Hexagonal Y2GeC from first principles

This crystal was modelled from Y2SnC (P63/mmc) by replacing Sn by Ge.

Our DFT code relaxed the cell in r2SCAN, with our DFT code's soft PAW datasets, plane waves to 500 eV, Gaussian smearing of 0.1 eV. A copy was also relaxed with the hybrid HSE06 (our DFT code) and PBEsol (our DFT code).

Computing times, on virtual CPUs of a shared AMD EPYC server
Method | k-points | One run
r2SCAN (our DFT code) | 13×13×3 | 42 s on 1 CPU
PBEsol (our DFT code) | 13×13×3 | 31 s on 1 CPU
MS0 (VASP) | 13×13×3 | not given
r2SCAN+SOC (our DFT code) | 13×13×3 | 74 s on 1 CPU
HSE06 (our DFT code) | 11×11×3 | 29 s on 8 CPUs
HISS (our DFT code) | 11×11×3 | 30 s on 8 CPUs
One run is the wall time to compute the 8-atom cell from scratch, at fixed geometry with those k-points, plus any analysis of its bands, orbitals and charges, which differs between methods.

A machine-learned potential finds that this structure, once disturbed, distorts and gains at least 59 meV per atom. The formation energy's elemental references include diamond-cubic C. HSE06 tends to make a metal's bands too wide and its moments too large, so a GGA is often nearer to measurement. The density of states is a broadened average over interpolated bands, and can be 20% or more from the value at the Fermi level itself.

The crystal is hexagonal (P63/mmc). Its primitive cell in extended XYZ format, in Å:
8
Lattice="1.8012 0 3.1197 1.8012 0 -3.1197 0 14.8859 0" pbc="T T T"
C 0 0 0
C 0 7.443 0
Y 1.801 8.798 -1.04
Y 1.801 6.088 1.04
Y 1.801 1.355 1.04
Y 1.801 13.531 -1.04
Ge 1.801 3.721 -1.04
Ge 1.801 11.164 1.04

Formation energy (eV/atom): r2SCAN gives −0.631, HSE06 gives −0.581, PBEsol gives −0.520
Volume per atom (Å³): r2SCAN gives 20.91, HSE06 gives 20.84, PBEsol gives 20.28
Bulk modulus (GPa): r2SCAN gives 89, HSE06 gives 89, PBEsol gives 89
Density of states at E_F (states/eV per atom): r2SCAN gives 0.19, HSE06 gives 0.16, PBEsol gives 0.27
Shear modulus (GPa): r2SCAN gives 59, HSE06 gives 61, PBEsol gives 58
Debye temperature from elasticity (K): r2SCAN gives 404, HSE06 gives 409, PBEsol gives 399

It has no band gap in r2SCAN, and the states at the Fermi level are mainly Ge p and Y d. It has none in HSE06 or HISS either.

At 0 K, PBEsol finds no imaginary vibration at the zone centre, though the machine-learned potential SevenNet-l3i5 finds it unstable, with imaginary vibration in a supercell of 32 atoms (down to 101i cm⁻¹).